Relaxed structures: Ca2Al2O5

In Ca2Al2O5, one Ca atom in 8 was replaced by Co or Pd. All runs used one cell of 36 atoms, in which the atoms and the lattice relaxed.

Co substituting for Ca in Ca2Al2O5 (Ima2), 1 in 8, spin-polarized, relaxed in HSE06:
36
Lattice="-0.0375 -5.4012 -5.2335 0.0029 5.3772 -5.2087 7.1161 2.7154 -2.5805" pbc="T T T"
O 5.01 2.467 -10.61
Ca 1.504 0.103 -10.479
Ca 5.525 0.183 -10.423
O 7.028 3.99 -9.123
O 3.542 3.402 -8.467
O 3.533 -1.951 -8.448
O 1.974 0.289 -8.115
Al 0.083 -0.015 -7.88
Ca 5.619 2.552 -7.857
Al 7.095 5.385 -7.858
O 5.121 5.669 -7.944
O 5.051 0.316 -7.841
Ca 1.534 2.522 -7.823
Al 3.471 -0.384 -7.573
Al 3.564 4.954 -7.621
O 0.085 -1.388 -6.63
O 0.179 3.992 -6.593
O 6.948 -1.279 -6.532
O 6.977 4.058 -6.542
O 3.556 4.589 -5.868
O 3.302 -0.618 -5.791
O 1.964 -3.048 -5.404
Al 0.043 -2.696 -5.291
O 2.05 2.26 -5.28
O 5.144 2.362 -5.312
Ca 5.524 0.099 -5.24
Al 7.092 2.692 -5.235
Al 3.443 -2.227 -5.021
Co 1.447 0.285 -4.973
Al 3.583 3.055 -4.968
O 0.257 -1.29 -4.038
O 0.146 4.021 -3.982
O 6.947 4.027 -3.925
O 2.024 0.318 -2.757
Ca 1.532 2.55 -2.627
Ca 5.595 2.594 -2.559

Co substituting for Ca in Ca2Al2O5 (Ima2), 1 in 8, spin-polarized, relaxed in PBEsol:
36
Lattice="-0.0317 -5.3825 -5.2212 -0.0061 5.3912 -5.2301 7.0669 2.7127 -2.589" pbc="T T T"
O 5.008 2.482 -10.606
Ca 1.509 0.142 -10.507
Ca 5.491 0.203 -10.422
O 6.966 4.006 -9.137
O 3.508 3.44 -8.485
O 3.514 -1.951 -8.445
O 1.971 0.345 -8.159
O 5.081 5.702 -7.955
Al 0.059 0.018 -7.908
O 5.044 0.354 -7.884
Ca 1.519 2.553 -7.853
Ca 5.545 2.577 -7.834
Al 3.457 -0.357 -7.599
Al 3.523 4.984 -7.612
O 0.171 -1.296 -6.579
O 0.164 4.01 -6.597
O 6.927 4.054 -6.565
O 6.881 -1.259 -6.527
O 3.553 4.586 -5.856
O 3.293 -0.607 -5.82
O 1.951 -3.046 -5.397
Al 0.031 -2.676 -5.278
O 2.005 2.238 -5.309
O 5.113 2.337 -5.339
Al 0.005 2.687 -5.276
Ca 5.476 0.113 -5.209
Co 1.266 0.234 -5.211
Al 3.43 -2.21 -5.026
Al 3.55 3.031 -4.983
O 0.286 -1.275 -4.033
O 0.152 4.021 -3.973
O 6.862 4.059 -3.944
Al 0.032 -0.009 -2.658
O 1.972 0.331 -2.586
Ca 1.532 2.538 -2.627
Ca 5.563 2.585 -2.584

Co substituting for Ca in Ca2Al2O5 (Ima2), 1 in 8, spin-polarized, relaxed in r2SCAN:
36
Lattice="-0.0318 -5.3861 -5.2266 -0.0034 5.3861 -5.2265 7.0982 2.7119 -2.589" pbc="T T T"
O 5.018 2.485 -10.606
Ca 1.515 0.127 -10.504
Ca 5.518 0.192 -10.427
O 7.007 4.001 -9.137
O 3.53 -1.943 -8.458
O 3.525 3.44 -8.492
O 1.978 0.323 -8.138
Al 0.071 0.01 -7.903
O 5.053 0.337 -7.872
O 5.101 5.684 -7.95
Ca 1.531 2.55 -7.846
Ca 5.571 2.573 -7.845
Al 3.471 -0.366 -7.597
Al 3.541 4.976 -7.617
O 0.15 -1.319 -6.593
O 0.162 4.006 -6.596
O 6.964 4.053 -6.564
O 6.925 -1.268 -6.535
O 3.564 4.579 -5.869
O 3.3 -0.619 -5.823
O 1.964 -3.04 -5.392
Al 0.044 -2.681 -5.282
O 2.029 2.25 -5.302
O 5.133 2.351 -5.328
Al -0.007 2.683 -5.277
Ca 5.505 0.105 -5.225
Co 1.319 0.238 -5.169
Al 3.444 -2.214 -5.026
Al 3.569 3.038 -4.982
O 0.269 -1.282 -4.032
O 0.147 4.021 -3.977
O 6.911 4.051 -3.942
Al 0.021 -0.012 -2.658
O 1.99 0.317 -2.631
Ca 1.539 2.542 -2.633
Ca 5.585 2.59 -2.583

Co substituting for Ca in Ca2Al2O5 (Ima2), 1 in 8, spin-polarized, relaxed in r2SCAN+rVV10:
36
Lattice="-0.0323 -5.3728 -5.2118 -0.0027 5.3727 -5.2115 7.0831 2.7059 -2.5817" pbc="T T T"
O 5.014 2.48 -10.576
Ca 1.51 0.124 -10.472
Ca 5.505 0.19 -10.398
O 6.988 3.995 -9.113
O 3.52 3.427 -8.465
O 3.522 -1.94 -8.431
O 1.973 0.324 -8.117
Al 0.067 0.01 -7.88
O 5.047 0.336 -7.851
O 5.092 5.673 -7.93
Ca 1.528 2.545 -7.823
Ca 5.56 2.569 -7.822
Al 3.464 -0.362 -7.574
Al 3.534 4.967 -7.598
O 0.153 -1.314 -6.572
O 0.165 3.999 -6.576
O 6.909 -1.266 -6.518
O 6.944 4.044 -6.545
O 3.554 4.571 -5.851
O 3.292 -0.611 -5.8
O 1.961 -3.035 -5.382
Al 0.04 -2.674 -5.268
O 2.022 2.244 -5.289
O 5.123 2.345 -5.315
Al -0.004 2.676 -5.262
Ca 5.495 0.102 -5.208
Co 1.323 0.233 -5.143
Al 3.438 -2.211 -5.013
Al 3.561 3.029 -4.969
O 0.269 -1.282 -4.018
O 0.149 4.009 -3.964
O 6.895 4.042 -3.932
Al 0.018 -0.012 -2.651
O 1.984 0.317 -2.638
Ca 1.535 2.539 -2.624
Ca 5.573 2.585 -2.577

Pd substituting for Ca in Ca2Al2O5 (Ima2), 1 in 8, spin-polarized, relaxed in HSE06:
36
Lattice="-0.0208 -5.4119 -5.2407 0.0041 5.4081 -5.2367 7.151 2.7205 -2.607" pbc="T T T"
O 5.031 2.437 -10.654
Ca 1.518 0.122 -10.518
Ca 5.574 0.209 -10.474
O 7 4.066 -9.233
O 3.56 -1.956 -8.495
O 3.572 3.435 -8.509
O 2.001 0.303 -8.116
O 5.168 5.697 -7.965
Al 0.11 0.002 -7.901
O 5.094 0.32 -7.914
Ca 1.541 2.553 -7.858
Ca 5.679 2.566 -7.937
Al 7.136 5.418 -7.925
Al 3.518 -0.384 -7.628
Al 3.618 4.977 -7.645
O 0.084 -1.377 -6.644
O 6.99 -1.321 -6.592
O 0.157 4.054 -6.61
O 7.03 4.058 -6.592
O 3.434 -0.677 -5.859
O 3.588 4.645 -5.891
O 1.968 -3.04 -5.403
O 2.045 2.382 -5.379
O 5.149 2.382 -5.359
Al 0.031 -2.707 -5.306
Ca 5.575 0.094 -5.286
Al 7.051 2.694 -5.255
Al 3.479 -2.258 -5.037
Al 3.601 3.103 -5.01
Pd 1.589 0.277 -4.889
O 0.204 -1.35 -3.994
O 0.156 4.031 -3.99
O 6.968 4.047 -3.977
O 2.075 0.341 -2.721
Ca 1.531 2.578 -2.619
Ca 5.608 2.588 -2.558

Pd substituting for Ca in Ca2Al2O5 (Ima2), 1 in 8, spin-polarized, relaxed in PBEsol:
36
Lattice="-0.0259 -5.4115 -5.2381 0.0098 5.4165 -5.2432 7.1094 2.732 -2.6105" pbc="T T T"
O 5.041 2.459 -10.656
Ca 1.507 0.133 -10.503
Ca 5.539 0.222 -10.481
O 6.939 4.09 -9.24
O 3.536 -1.957 -8.493
O 3.557 3.435 -8.503
O 1.978 0.32 -8.135
O 5.13 5.735 -7.98
Al 0.068 0.008 -7.903
O 5.074 0.346 -7.924
Ca 1.533 2.547 -7.865
Ca 5.66 2.584 -7.924
Al 7.109 5.434 -7.934
Al 3.586 4.993 -7.653
Al 3.495 -0.368 -7.635
O 0.087 -1.374 -6.643
O 6.931 -1.303 -6.594
O 0.168 4.062 -6.612
O 6.987 4.081 -6.596
O 3.419 -0.663 -5.857
O 3.568 4.668 -5.887
O 1.961 -3.057 -5.419
O 2.023 2.388 -5.406
O 5.135 2.385 -5.381
Al 0.018 -2.708 -5.309
Ca 5.537 0.119 -5.279
Al 7.055 2.71 -5.258
Al 3.464 -2.253 -5.035
Al 3.585 3.107 -5.021
Pd 1.585 0.272 -4.899
O 0.224 -1.355 -3.994
O 0.161 4.033 -3.993
O 6.916 4.062 -3.98
O 2.014 0.338 -2.698
Ca 1.524 2.589 -2.618
Ca 5.582 2.596 -2.576

Pd substituting for Ca in Ca2Al2O5 (Ima2), 1 in 8, spin-polarized, relaxed in r2SCAN:
36
Lattice="-0.0204 -5.41 -5.2391 0.0063 5.4115 -5.2406 7.1478 2.7234 -2.6107" pbc="T T T"
O 5.049 2.449 -10.65
Ca 1.52 0.124 -10.516
Ca 5.574 0.21 -10.481
O 6.994 4.075 -9.238
O 3.559 -1.953 -8.501
O 3.573 3.443 -8.513
O 1.998 0.306 -8.117
O 5.161 5.708 -7.97
Al 0.098 0.005 -7.902
O 5.096 0.325 -7.922
Ca 1.543 2.557 -7.865
Ca 5.677 2.576 -7.934
Al 7.139 5.425 -7.931
Al 3.518 -0.378 -7.636
Al 3.611 4.986 -7.649
O 0.091 -1.371 -6.639
O 6.985 -1.316 -6.595
O 0.155 4.059 -6.61
O 7.027 4.067 -6.596
O 3.441 -0.682 -5.868
O 3.589 4.651 -5.894
O 1.972 -3.042 -5.401
O 2.038 2.397 -5.389
O 5.152 2.389 -5.368
Al 0.029 -2.706 -5.306
Ca 5.571 0.1 -5.285
Al 7.066 2.7 -5.258
Al 3.485 -2.259 -5.037
Al 3.601 3.105 -5.018
Pd 1.592 0.268 -4.908
O 0.203 -1.355 -3.99
O 0.156 4.032 -3.99
O 6.964 4.053 -3.981
O 2.053 0.333 -2.704
Ca 1.534 2.585 -2.621
Ca 5.607 2.593 -2.57

Pd substituting for Ca in Ca2Al2O5 (Ima2), 1 in 8, spin-polarized, relaxed in r2SCAN+rVV10:
36
Lattice="-0.0206 -5.3932 -5.222 0.0063 5.3971 -5.226 7.1322 2.7163 -2.6032" pbc="T T T"
O 5.044 2.444 -10.617
Ca 1.516 0.123 -10.482
Ca 5.562 0.207 -10.446
O 6.974 4.067 -9.21
O 3.551 -1.95 -8.472
O 3.565 3.431 -8.483
O 1.992 0.31 -8.096
O 5.148 5.698 -7.951
Al 0.091 0.008 -7.878
O 5.088 0.328 -7.901
Ca 5.662 2.573 -7.907
Al 7.122 5.411 -7.907
Ca 1.54 2.552 -7.839
Al 3.511 -0.372 -7.613
Al 3.6 4.977 -7.626
O 0.096 -1.362 -6.615
O 6.967 -1.31 -6.575
O 0.156 4.05 -6.59
O 7.009 4.058 -6.578
O 3.581 4.644 -5.872
O 3.433 -0.675 -5.846
O 1.969 -3.036 -5.389
O 2.033 2.388 -5.379
O 5.143 2.381 -5.358
Al 0.029 -2.697 -5.289
Ca 5.559 0.101 -5.268
Al 7.058 2.695 -5.244
Al 3.479 -2.254 -5.021
Al 3.594 3.094 -5.005
Pd 1.587 0.262 -4.899
O 0.207 -1.352 -3.977
O 0.157 4.019 -3.978
O 6.947 4.045 -3.97
O 2.039 0.331 -2.695
Ca 1.531 2.581 -2.614
Ca 5.596 2.589 -2.567
